Relaxed structures: Ta2MoSi2C5

In Ta2MoSi2C5, every Mo atom was replaced by Cr or W. Each began in the structure of Ta2MoSi2C5, and the atoms and the lattice relaxed within its symmetry.

Ta2MoSi2C5 (P3m1), relaxed in PBEsol (VASP):
{"group": "P3m1", "cell": {"a": 3.194, "c": 27.682}, "sites": [["C", "1a", 0, 0, 0.1847], ["C", "1a", 0, 0, 0.6645], ["C", "1b", "1/3", "2/3", 0.2746], ["C", "1b", "1/3", "2/3", 0.4724], ["C", "1b", "1/3", "2/3", 0.7723], ["C", "1b", "1/3", "2/3", 0.9879], ["C", "1c", "2/3", "1/3", 0.0778], ["C", "1c", "2/3", "1/3", 0.3635], ["C", "1c", "2/3", "1/3", 0.5625], ["C", "1c", "2/3", "1/3", 0.8803], ["Mo", "1a", 0, 0, 0.1088], ["Mo", "1a", 0, 0, 0.593], ["Si", "1b", "1/3", "2/3", 0.2043], ["Si", "1c", "2/3", "1/3", 0.0076], ["Si", "1c", "2/3", "1/3", 0.2951], ["Si", "1c", "2/3", "1/3", 0.4935], ["Ta", "1b", "1/3", "2/3", 0.3954], ["Ta", "1b", "1/3", "2/3", 0.6977], ["Ta", "1b", "1/3", "2/3", 0.9094], ["Ta", "1c", "2/3", "1/3", 0.8047]]}
